Computed properties of Na2AgBiS4 (P-42c)

This crystal was built from Na2AgAsS4 (I-4) by replacing As by Bi, then rearranging the Na and Bi atoms into a pattern of space group P-4.

We optimised the atoms and lattice with plane-wave r2SCAN in VASP, keeping the symmetry. We then ran the hybrid HSE06 (VASP) on the result. For comparison we relaxed it with PBEsol (VASP).

Computing times, on virtual CPUs of a shared Intel Xeon server
Method | k-points | One run
r2SCAN (VASP) | 5×5×3 | 4.5 min on 2 CPUs
PBEsol (VASP) | 5×5×3 | 4.6 min on 1 CPU
HSE06 (VASP) | 3×3×2 | 7.3 min on 16 CPUs
One run is the wall time to compute the 16-atom cell from scratch, at fixed geometry with those k-points, plus any analysis of its bands, orbitals and charges, which differs between methods.

Spin-orbit coupling is left out of the properties listed below, though the crystal holds Bi. The formation energy's elemental references include the S8 molecule.

The crystal is tetragonal (P-42c). Its primitive cell in extended XYZ format, in Å:
16
Lattice="0 6.2287 0 6.2287 0 0 0 0 -11.3282" pbc="T T T"
Na 0 0 0
Na 3.114 3.114 -5.664
Na 3.114 0 -8.496
Na 3.114 0 -2.832
Bi 0 3.114 -2.832
Bi 0 3.114 -8.496
S 1.373 4.649 -4.22
S 4.694 1.741 -9.885
S 1.535 1.741 -1.444
S 4.855 4.649 -7.108
S 1.535 4.488 -9.885
S 4.855 1.579 -4.22
S 1.373 1.579 -7.108
S 4.694 4.488 -1.444
Ag 0 0 -5.664
Ag 3.114 3.114 0

Na has 4 S at 2.73 Å; Ag has 4 S at 2.54 Å; Bi has 4 S at 2.48 Å.

Band gap (eV): r2SCAN gives 0.28, HSE06 gives 0.85, PBEsol gives 0.07
Formation energy (eV/atom): r2SCAN gives −0.518, PBEsol gives −0.385
Volume per atom (Å³): r2SCAN gives 27.47, PBEsol gives 26.92

At 0 K, the machine-learned potential PET-OMAD-S finds no imaginary vibration in a supercell of 64 atoms. In r2SCAN another ordering, of space group P2, lies 103 meV/atom lower.